Relaxed structures: Pb4SnSe5

Films of Pb4SnSe5 with (100) faces were cut to different thicknesses. Each has the bulk's composition, and bare surfaces. Indices refer to the conventional cell of the ordered crystal (I4/mmm). On the cubic axes of the simpler crystal in which Sn and Pb aren't told apart, (100) is of the type {110}. The in-plane lattice was held at the bulk's, and all atoms relaxed.

Pb4SnSe5 (I4/mmm), relaxed in PBE (Quantum ESPRESSO):
{"group": "I4/mmm", "cell": {"a": 4.372, "c": 30.917}, "sites": [["Pb", "4e", 0, 0, 0.1997], ["Pb", "4e", 0, 0, 0.4007], ["Se", "2b", 0, 0, 0.5], ["Se", "4e", 0, 0, 0.0981], ["Se", "4e", 0, 0, 0.2998], ["Sn", "2a", 0, 0, 0]]}

The (100) surface of Pb4SnSe5 (I4/mmm), 4.4 Å film, relaxed in PBE (Quantum ESPRESSO):
20
Lattice="30.916 0 0 0 4.3723 0 0 0 15.1882" pbc="T T F"
Pb 3.093 2.186 6.545
Pb 27.823 2.186 6.545
Se 6.189 2.186 6.677
Pb 9.311 2.186 6.68
Sn 15.458 2.186 6.665
Pb 21.605 2.186 6.68
Se 24.727 2.186 6.677
Se 0 2.186 6.774
Se 12.413 2.186 6.818
Se 18.503 2.186 6.818
Se 3.045 0 8.371
Se 15.458 0 8.414
Se 27.871 0 8.371
Sn 0 0 8.523
Pb 6.147 0 8.509
Se 9.269 0 8.511
Se 21.647 0 8.511
Pb 24.769 0 8.509
Pb 12.365 0 8.643
Pb 18.551 0 8.643

The (100) surface of Pb4SnSe5 (I4/mmm), 6.6 Å film, relaxed in PBE (Quantum ESPRESSO):
30
Lattice="30.916 0 0 0 4.3723 0 0 0 17.3764" pbc="T T F"
Se 12.476 2.186 6.542
Se 18.44 2.186 6.542
Pb 3.413 2.186 6.618
Se 6.148 2.186 6.574
Pb 9.651 2.186 6.598
Pb 21.265 2.186 6.598
Se 24.768 2.186 6.574
Pb 27.503 2.186 6.618
Sn 15.458 2.186 6.683
Se 0 2.186 6.885
Sn 0 0 8.688
Se 3.055 0 8.688
Pb 6.242 0 8.688
Se 9.358 0 8.688
Pb 12.426 0 8.688
Se 15.458 0 8.688
Pb 18.49 0 8.688
Se 21.558 0 8.688
Pb 24.674 0 8.688
Se 27.861 0 8.688
Se 0 2.186 10.492
Sn 15.458 2.186 10.694
Pb 3.413 2.186 10.758
Se 6.148 2.186 10.802
Pb 9.651 2.186 10.779
Se 12.476 2.186 10.835
Se 18.44 2.186 10.835
Pb 21.265 2.186 10.779
Se 24.768 2.186 10.802
Pb 27.503 2.186 10.758

The (100) surface of Pb4SnSe5 (I4/mmm), 8.8 Å film, relaxed in PBE (Quantum ESPRESSO):
40
Lattice="30.916 0 0 0 4.3723 0 0 0 19.5647" pbc="T T F"
Pb 3.127 2.186 6.507
Se 6.195 2.186 6.481
Se 24.721 2.186 6.481
Pb 27.789 2.186 6.507
Se 0 2.186 6.59
Pb 9.334 2.186 6.611
Se 12.412 2.186 6.596
Sn 15.458 2.186 6.643
Se 18.504 2.186 6.596
Pb 21.582 2.186 6.611
Sn 0 0 8.369
Se 3.056 0 8.369
Pb 6.172 0 8.369
Se 15.458 0 8.429
Pb 24.744 0 8.369
Se 27.86 0 8.369
Se 9.274 0 8.478
Pb 12.384 0 8.483
Pb 18.533 0 8.483
Se 21.642 0 8.478
Se 0 2.186 11.135
Pb 3.075 2.186 11.082
Se 6.184 2.186 11.087
Se 24.732 2.186 11.087
Pb 27.842 2.186 11.082
Pb 9.286 2.186 11.195
Se 12.402 2.186 11.196
Sn 15.458 2.186 11.196
Se 18.514 2.186 11.196
Pb 21.63 2.186 11.195
Sn 0 0 12.922
Se 3.046 0 12.968
Pb 6.124 0 12.954
Se 15.458 0 12.974
Pb 24.792 0 12.954
Se 27.87 0 12.968
Se 9.263 0 13.083
Pb 12.331 0 13.058
Pb 18.585 0 13.058
Se 21.653 0 13.083
